Computed properties of PtAgCuAl5 (P3m1)

This crystal was derived from IrAgCuAl5 (P3m1; itself made from IrAl3 by substitution) by replacing Ir by Pt.

Method
We optimised the atoms and lattice with plane-wave r2SCAN in VASP, keeping the symmetry. For comparison we relaxed it with the machine-learned potential MACE-MPA-0.

Computing times, on virtual CPUs of a shared Intel Xeon server
Method | k-points | One run
r2SCAN (VASP) | 9×9×4 | not given
r2SCAN (GPAW) | 9×9×4 | 2.8 min on 8 CPUs
SCAN (GPAW) | 9×9×4 | 3.8 min on 4 CPUs
OFR2 (VASP) | 9×9×4 | not given
HSE06 (VASP) | 8×8×4 | not given
M06-SX (VASP) | 8×8×4 | not given
MACE-MPA-0 | n/a | under 1 s on 1 CPU
One run is the wall time to compute the 8-atom cell from scratch, at fixed geometry with those k-points, plus any analysis of its bands, orbitals and charges, which differs between methods. HSE06 (VASP) takes its exact exchange from every second k-point along each axis. M06-SX (VASP) takes its exact exchange from every second k-point along each axis.

A machine-learned potential finds that this structure, once disturbed, distorts and gains at least 30 meV per atom. The density of states is a broadened average over interpolated bands, and can be 20% or more from the value at the Fermi level itself.

Structure
The crystal is trigonal (P3m1). Its primitive cell in fractional coordinates:
a, b, c = 4.298, 4.298, 7.853 Å; α, β, γ = 90°, 90°, 120°
Al 0 0 0.1833
Al 0 0 0.8177
Al 0.3333 0.6667 0.6115
Al 0.6667 0.3333 0.0414
Al 0.6667 0.3333 0.4075
Cu 0.3333 0.6667 0.9372
Ag 0.3333 0.6667 0.2788
Pt 0.6667 0.3333 0.7226

Properties
Property | Method and value
Formation energy (eV/atom) | r2SCAN gives −0.336, MACE-MPA-0 gives −0.316
Volume per atom (Å³) | r2SCAN gives 15.70, MACE-MPA-0 gives 16.15
Density of states at E_F (states/eV per atom) | r2SCAN gives 0.23

It has no band gap in r2SCAN. It has none in HSE06 or M06-SX either.

Stability
At 0 K, MACE-MPA-0 finds it unstable against strain.